Computed properties of CuGe4Se3Te2 (I4mm)

This crystal was built from SnGe4Se3Te2 (I4mm; itself made from GeSe by substitution) by replacing Sn by Cu.

Method
Structure relaxed by r2SCAN in the program VASP. Relaxed separately: PBEsol (VASP) and the machine-learned potential MACE-MPA-0.

Computing times, on virtual CPUs of a shared Intel Xeon server
Method | k-points | One run
r2SCAN (VASP) | 8×8×8 | 3.6 min on 16 CPUs
PBEsol (VASP) | 8×8×8 | 4.3 min on 4 CPUs
LAK (VASP) | 8×8×8 | 11 min on 4 CPUs
MACE-MPA-0 | n/a | under 1 s on 1 CPU
One run is the wall time to compute the 10-atom cell from scratch, at fixed geometry with those k-points, plus any analysis of its bands, orbitals and charges, which differs between methods.

A machine-learned potential finds that this structure, once disturbed, distorts and gains at least 33 meV per atom. The density of states is a broadened average over interpolated bands, and can be 20% or more from the value at the Fermi level itself.

Structure
data_CuGe4Se3Te2
_symmetry_space_group_name_H-M 'I4mm'
_symmetry_Int_Tables_number 107
_cell_length_a 3.996
_cell_length_b 3.996
_cell_length_c 29.092
_cell_angle_alpha 90
_cell_angle_beta 90
_cell_angle_gamma 90
loop_
_atom_site_label
_atom_site_fract_x
_atom_site_fract_y
_atom_site_fract_z
Ge1 0 0 0.0103
Ge2 0 0 0.2057
Ge3 0 0 0.7974
Ge4 0 0 0.4139
Se1 0 0 0.0936
Se2 0 0 0.2931
Se3 0 0 0.5014
Cu1 0 0 0.5986
Te1 0 0 0.6898
Te2 0 0 0.8962

Properties
Formation energy (eV/atom): r2SCAN gives −0.042, PBEsol gives −0.092, MACE-MPA-0 gives −0.106
Volume per atom (Å³): r2SCAN gives 23.23, PBEsol gives 22.14, MACE-MPA-0 gives 23.83
Density of states at E_F (states/eV per atom): r2SCAN gives 0.39, PBEsol gives 0.40

It has no band gap in r2SCAN, and the states at the Fermi level are mainly Cu d, Se p and Te p.

Stability
At 0 K, MACE-MPA-0 finds it unstable, with imaginary vibration at the zone centre (down to 97i cm⁻¹).